Relaxed structures: AgCuS2

Films of AgCuS2 with (010) faces were cut to different thicknesses. Each has the bulk's composition, and bare surfaces. Indices refer to the conventional cell of the ordered crystal (P21/c). The in-plane lattice was held at the bulk's, and all atoms relaxed.

AgCuS2 (P21/c), relaxed in PBE (Quantum ESPRESSO):
{"group": "P2_1/c", "cell": {"a": 5.71, "b": 4.599, "c": 6.073, "beta": 103.05}, "sites": [["Ag", "2a", 0, 0, 0], ["Cu", "2d", 0.5, 0, 0.5], ["S", "4e", 0.2796, 0.678, 0.2552]]}

The (010) surface of AgCuS2 (P21/c), 4.8 Å film, relaxed in PBE (Quantum ESPRESSO):
8
Lattice="6.0717 -0.0886 0 -1.214 5.5852 0 0 0 17.1904" pbc="T T F"
S 3.539 0.946 6.769
S 1.421 3.864 7.634
Cu 3.375 2.815 7.928
Ag 5.024 0.531 8.622
Ag 1.988 0.575 8.568
Cu 0.339 2.859 9.262
S 4.457 3.82 9.556
S 0.503 0.991 10.421

The (010) surface of AgCuS2 (P21/c), 7.2 Å film, relaxed in PBE (Quantum ESPRESSO):
12
Lattice="6.0717 -0.0886 0 -1.214 5.5852 0 0 0 19.5748" pbc="T T F"
S 0.715 4.628 7.318
S 3.082 0.814 7.427
Ag 5.794 0.391 8.272
Cu 1.776 2.668 8.264
S 3.707 3.715 9.126
Ag 3.036 -0.044 9.787
Cu -0.607 2.793 9.787
S 1.15 1.781 10.449
Cu 3.082 2.828 11.31
Ag -0.936 5.106 11.303
S 1.776 4.682 12.148
S 4.143 0.869 12.257

The (010) surface of AgCuS2 (P21/c), 9.5 Å film, relaxed in PBE (Quantum ESPRESSO):
16
Lattice="6.0717 -0.0886 0 -1.214 5.5852 0 0 0 21.9592" pbc="T T F"
S 3.75 1.103 7.134
Ag 5.962 0.127 7.675
Cu 2.581 2.727 8.006
S 0.675 3.924 8.314
S 3.877 4.056 9.293
Ag 3.076 0.119 9.549
Cu -0.493 2.807 9.902
S 1.218 1.539 10.692
S 4.254 1.495 11.267
Cu 2.543 2.763 12.057
Ag 0.04 0.163 12.41
S 0.841 4.1 12.666
S 3.711 3.88 13.645
Cu -0.455 2.771 13.953
Ag 2.926 0.171 14.284
S 0.714 1.147 14.825
